Relaxed structures: HfFe5B2

The amount of Cl in HfFe5B2 was varied, by putting it in place of one B atom in cells of 32 and 16 atoms. In each cell the atoms and the lattice relaxed.

Cl substituting for B in HfFe5B2 (Immm), 12.5% Cl, spin-polarized, relaxed in r2SCAN:
32
Lattice="-4.8277 3.3265 4.2552 4.8277 -3.3265 4.2552 3.2206 6.6563 0" pbc="T T T"
Fe 1.622 4.598 1.345
Fe 1.628 2.18 1.374
Cl 1.61 0 1.859
B 1.605 6.66 2.027
B 3.22 3.329 2.249
B 0.021 3.361 2.217
Fe 0.013 5.425 2.889
Fe 0.005 7.901 2.896
Fe 3.305 -1.305 2.964
Fe -0.086 1.306 2.964
Fe 3.314 1.301 2.98
Fe 3.126 5.356 2.98
Hf -1.53 3.347 4.134
Fe -1.608 6.655 4.243
Fe 1.61 0 4.298
Fe 4.849 0.004 4.269
Hf 1.619 3.331 4.278
Hf 4.821 3.326 4.278
Fe 1.591 6.653 4.269
Fe 3.219 -1.239 5.607
Fe 0 1.24 5.607
Fe 3.224 1.25 5.623
Fe -0.01 5.385 5.6
Fe 3.215 5.407 5.623
Fe -0.016 7.804 5.629
B 0.007 3.324 6.282
B 3.22 3.329 6.289
B 1.61 0 6.49
B 1.59 6.623 6.472
Fe 1.599 4.558 7.144
Fe 1.607 2.083 7.152
Hf 3.141 6.636 8.389

Cl substituting for B in HfFe5B2 (Immm), 12.5% Cl, spin-polarized, relaxed in PBEsol:
32
Lattice="-4.8366 3.2143 4.1408 4.8366 -3.2143 4.1408 3.2269 6.4325 0" pbc="T T T"
Fe 1.649 2.036 1.349
Fe 1.612 4.422 1.29
Cl 1.613 0 2.008
B 1.588 6.44 2.002
B 0.013 3.219 2.124
B 3.226 3.217 2.147
Fe 0.012 5.229 2.821
Fe -0.008 7.652 2.818
Fe 3.367 -1.272 2.891
Fe -0.142 1.273 2.891
Fe 3.391 1.263 2.927
Fe 3.061 5.17 2.927
Fe 1.613 0 4.133
Hf -1.557 3.228 4.051
Hf 1.621 3.192 4.147
Hf 4.831 3.241 4.147
Fe -1.611 6.431 4.134
Fe 4.895 -0.031 4.159
Fe 1.557 6.465 4.159
Fe 3.21 -1.201 5.415
Fe 0.015 1.202 5.415
Fe 3.251 1.207 5.437
Fe 0.004 5.226 5.431
Fe 3.201 5.227 5.437
Fe -0.034 7.612 5.49
B 0.028 3.208 6.143
B 1.613 0 6.224
B 3.226 3.217 6.151
B 1.602 6.429 6.265
Fe 1.623 1.996 6.959
Fe 1.603 4.418 6.962
Hf 3.173 6.42 8.192

Cl substituting for B in HfFe5B2 (Immm), 25% Cl, spin-polarized, relaxed in r2SCAN:
16
Lattice="-1.6361 3.3799 4.2733 1.6361 -3.3799 4.2733 6.5415 -0.0015 0" pbc="T T T"
Cl 1.635 0 1.856
B 4.906 -0.001 2.026
Fe 3.381 -1.324 2.988
Fe 6.433 -1.313 2.96
Fe -0.11 1.324 2.988
Fe 3.379 1.311 2.96
Fe 1.635 0 4.302
Fe 4.906 -0.001 4.303
Fe 6.556 -1.284 5.62
Fe 3.256 1.282 5.62
Fe 3.254 -1.157 5.669
Fe 0.017 1.157 5.669
B 4.906 -0.001 6.508
B 1.635 0 6.551
Hf 3.347 -0.014 8.45
Hf 6.465 0.012 8.45

Cl substituting for B in HfFe5B2 (Immm), 25% Cl, spin-polarized, relaxed in PBEsol:
16
Lattice="-1.6547 3.2088 4.115 1.6547 -3.2088 4.115 6.6202 0.0006 0" pbc="T T T"
Cl 1.655 0 1.978
B 4.965 0 1.982
Fe 3.466 -1.271 2.89
Fe 6.469 -1.257 2.857
Fe -0.156 1.271 2.89
Fe 3.461 1.258 2.857
Fe 1.655 0 4.104
Fe 4.965 0 4.152
Fe 3.307 -1.159 5.448
Fe 6.628 -1.193 5.37
Fe 0.003 1.159 5.448
Fe 3.302 1.194 5.37
B 1.655 0 6.197
B 4.965 0 6.23
Hf 3.361 -0.032 8.149
Hf 6.569 0.033 8.149
